Relaxed structures: Zr7C2N5

One point defect at a time was put into Zr7C2N5: N-on-C antisite; Zr vacancy (next to 3 C and 3 N); H interstitial. The perfect cell has 28 atoms. Its lattice was held, and the atoms relaxed.

A neutral N-on-C antisite in Zr7C2N5 (P-1), 28-atom cell, relaxed in r2SCAN:
28
Lattice="-5.4246 1.6335 -0.0002 0 6.5342 0 0.9859 3.2671 -9.7598" pbc="T T T"
Zr 0.972 6.533 -9.757
N -2.98 6.534 -9.067
N -2.975 9.801 -9.078
Zr -1.506 4.901 -8.361
Zr -1.509 8.167 -8.36
N -0.013 3.266 -7.708
N -0.017 6.535 -7.687
Zr -3.945 6.535 -6.951
Zr -3.933 9.802 -6.967
C -2.472 4.906 -6.282
C -2.475 8.162 -6.283
Zr -1.003 3.265 -5.574
Zr -1.006 6.535 -5.596
N -4.921 3.259 -4.868
N -4.926 6.541 -4.868
Zr -3.425 4.889 -4.185
Zr -3.422 8.179 -4.18
C -1.958 3.267 -3.472
N -1.955 6.535 -3.469
Zr -0.488 1.648 -2.79
Zr -0.492 4.887 -2.802
N -4.435 4.909 -2.071
N -4.432 8.161 -2.066
Zr -2.941 3.271 -1.408
Zr -2.949 6.531 -1.384
N -1.472 1.625 -0.701
N -1.464 4.911 -0.699
Zr 0 0.001 -0.004

A neutral N-on-C antisite in Zr7C2N5 (P-1), 28-atom cell, relaxed in PBEsol:
28
Lattice="-5.3808 1.6211 0 0 6.4846 0.0001 0.9783 3.2422 -9.6867" pbc="T T T"
Zr 0.968 6.484 -9.685
N -2.953 6.484 -8.996
N -2.949 9.726 -9.006
Zr -1.49 4.864 -8.303
Zr -1.491 8.105 -8.302
N -0.013 3.241 -7.645
N -0.018 6.485 -7.626
Zr -3.918 6.485 -6.907
Zr -3.908 9.727 -6.918
C -2.452 4.868 -6.233
C -2.454 8.101 -6.235
Zr -0.987 3.24 -5.535
Zr -0.991 6.486 -5.548
N -4.881 3.237 -4.833
N -4.887 6.49 -4.834
Zr -3.404 4.857 -4.151
Zr -3.401 8.112 -4.147
C -1.944 3.242 -3.447
N -1.941 6.485 -3.447
Zr -0.481 1.63 -2.767
Zr -0.485 4.855 -2.775
N -4.399 4.869 -2.058
N -4.393 8.101 -2.053
Zr -2.921 3.245 -1.391
Zr -2.926 6.482 -1.376
N -1.461 1.615 -0.696
N -1.454 4.871 -0.695
Zr 0 0.001 -0.004

A neutral Zr vacancy (next to 3 C and 3 N) in Zr7C2N5 (P-1), 28-atom cell, relaxed in r2SCAN:
27
Lattice="-5.4246 1.6335 -0.0002 0 6.5342 0 0.9859 3.2671 -9.7598" pbc="T T T"
Zr 0.962 3.274 -9.743
N -2.985 6.537 -9.067
N -2.984 9.798 -9.078
Zr -1.539 4.93 -8.262
Zr -1.566 8.141 -8.274
N 0.001 6.536 -7.856
N -0.047 3.27 -7.708
Zr -3.961 6.54 -6.873
Zr -4.078 9.775 -6.884
C -2.566 4.841 -6.342
C -2.566 8.218 -6.322
Zr -1.013 3.272 -5.585
N -4.842 3.346 -4.833
N -4.832 6.465 -4.845
Zr -3.34 4.92 -4.206
Zr -3.43 8.154 -4.22
C -1.924 3.26 -3.479
C -1.962 6.542 -3.359
Zr -0.463 1.609 -2.906
Zr -0.439 4.926 -2.891
N -4.408 4.905 -2.056
N -4.414 8.166 -2.042
Zr -2.897 3.261 -1.439
Zr -2.916 6.538 -1.398
N -1.462 1.632 -0.689
N -1.465 4.902 -0.687
Zr -0.002 3.262 -0.014

A neutral Zr vacancy (next to 3 C and 3 N) in Zr7C2N5 (P-1), 28-atom cell, relaxed in PBEsol:
27
Lattice="-5.3808 1.6211 0 0 6.4846 0.0001 0.9783 3.2422 -9.6867" pbc="T T T"
Zr 0.957 3.248 -9.672
N -2.959 6.487 -8.996
N -2.958 9.723 -9.002
Zr -1.518 4.89 -8.217
Zr -1.539 8.079 -8.226
N 0.006 6.485 -7.779
N -0.043 3.244 -7.642
Zr -3.934 6.493 -6.835
Zr -4.032 9.702 -6.846
C -2.532 4.811 -6.287
C -2.531 8.149 -6.268
Zr -0.995 3.246 -5.543
N -4.811 3.314 -4.801
N -4.803 6.421 -4.812
Zr -3.328 4.883 -4.168
Zr -3.413 8.093 -4.185
C -1.916 3.235 -3.456
C -1.948 6.493 -3.348
Zr -0.458 1.6 -2.866
Zr -0.44 4.887 -2.855
N -4.375 4.867 -2.051
N -4.381 8.105 -2.035
Zr -2.882 3.236 -1.415
Zr -2.901 6.489 -1.381
N -1.452 1.621 -0.686
N -1.455 4.864 -0.684
Zr 0.002 3.238 -0.018

A neutral H interstitial in Zr7C2N5 (P-1), 28-atom cell, relaxed in r2SCAN:
29
Lattice="-5.4246 1.6335 -0.0002 0 6.5342 0 0.9859 3.2671 -9.7598" pbc="T T T"
N -2.974 6.551 -9.091
N -2.968 9.832 -9.099
Zr -1.477 4.93 -8.403
Zr -1.508 8.19 -8.376
N -0.002 3.292 -7.734
N -0.013 6.555 -7.729
Zr -3.988 9.774 -7.054
Zr -3.946 6.573 -6.979
C -2.463 4.963 -6.332
C -2.468 8.191 -6.313
H -2.737 4.025 -5.723
Zr -0.929 3.247 -5.588
Zr -0.999 6.569 -5.586
N -4.918 3.304 -4.9
N -4.919 6.571 -4.893
Zr -3.422 8.217 -4.208
Zr -3.437 4.97 -4.111
C -1.944 3.307 -3.484
C -1.951 6.577 -3.48
Zr -0.496 1.664 -2.806
Zr -0.489 4.937 -2.821
N -4.416 4.943 -2.077
N -4.416 8.206 -2.071
Zr -2.916 3.302 -1.416
Zr -2.924 6.576 -1.409
N -1.453 1.662 -0.717
N -1.453 4.937 -0.711
Zr -5.42 1.663 -0.021
Zr -5.411 4.923 -0.037

A neutral H interstitial in Zr7C2N5 (P-1), 28-atom cell, relaxed in PBEsol:
29
Lattice="-5.3808 1.6211 0 0 6.4846 0.0001 0.9783 3.2422 -9.6867" pbc="T T T"
N -2.948 6.504 -9.02
N -2.943 9.757 -9.029
Zr -1.464 4.892 -8.341
Zr -1.491 8.129 -8.322
N -0.004 3.267 -7.673
N -0.016 6.505 -7.669
Zr -3.958 9.706 -7.005
Zr -3.918 6.521 -6.933
C -2.444 4.918 -6.277
C -2.446 8.132 -6.265
H -2.72 3.962 -5.66
Zr -0.912 3.228 -5.55
Zr -0.983 6.518 -5.547
N -4.874 3.278 -4.863
N -4.877 6.524 -4.856
Zr -3.4 8.154 -4.174
Zr -3.416 4.935 -4.085
C -1.929 3.284 -3.463
C -1.935 6.529 -3.457
Zr -0.484 1.654 -2.783
Zr -0.479 4.902 -2.793
N -4.379 4.907 -2.063
N -4.378 8.146 -2.062
Zr -2.898 3.278 -1.401
Zr -2.904 6.528 -1.395
N -1.443 1.652 -0.715
N -1.444 4.901 -0.709
Zr -5.377 1.652 -0.022
Zr -5.37 4.887 -0.035
